Crystal record: AuBiO4 (I-4)

AuBiO4 was derived from AuAsO4 (I-4) by replacing As by Bi.

Method
We optimised the atoms and lattice with plane-wave HSE06 in VASP, keeping the symmetry. For comparison we relaxed it with r2SCAN (VASP) and the machine-learned potential MACE-MPA-0.

Computing times, on virtual CPUs of a shared Intel Xeon server
Method | k-points | One run
HSE06 (VASP) | 5×5×5 | not given
r2SCAN (VASP) | 7×7×7 | not given
SCAN (GPAW) | 7×7×7 | 7.2 min on 2 CPUs
mBEEF (VASP) | 7×7×7 | not given
r2SCANh (VASP) | 4×4×4 | not given
MACE-MPA-0 | n/a | under 1 s on 1 CPU
One run is the wall time to compute the 6-atom cell from scratch, at fixed geometry with those k-points, plus any analysis of its bands, orbitals and charges, which differs between methods. Semilocal runs correct the energies, forces and stresses of HSE06 (VASP) for a coarse k-mesh, and a single run's time leaves them out.

A machine-learned potential finds that this structure, once disturbed, distorts and gains at least 77 meV per atom. Spin-orbit coupling is left out of the properties listed below, though the crystal holds Bi.

Structure
The crystal is tetragonal (I-4). Its primitive cell in extended XYZ format, in Å:
6
Lattice="-3.1353 3.1353 2.5045 3.1353 -3.1353 2.5045 3.1353 3.1353 -2.5045" pbc="T T T"
O 1.788 0.829 0.003
O 2.307 -1.348 2.501
O 1.348 2.307 2.508
O 0.829 4.483 -0.003
Bi 0 3.135 1.252
Au 0 0 0

Bi has 4 O at 2.02 Å; Au has 4 O at 1.97 Å.

Properties
Property | HSE06 | r2SCAN | MACE-MPA-0
Band gap (eV) | 1.84 | 0.53 | n/a
Formation energy (eV/atom) | −0.204 | −0.378 | −0.484
Volume per atom (Å³) | 16.41 | 15.95 | 17.63
Harmonic-mean electron mass (m_e) | n/a | 0.541 | n/a
Highest TO phonon at Γ (cm⁻¹) | n/a | n/a | 541

In HSE06 the gap is indirect; the conduction edge is mainly O p. In VASP, PBEsol gives a formation energy of −0.385 eV/atom (while in Quantum ESPRESSO it gives −0.328 eV/atom). LDA in the program VASP disagrees on the band gap, giving 0.00 eV.

Stability
At 0 K, PBEsol in the program Quantum ESPRESSO finds it unstable against strain.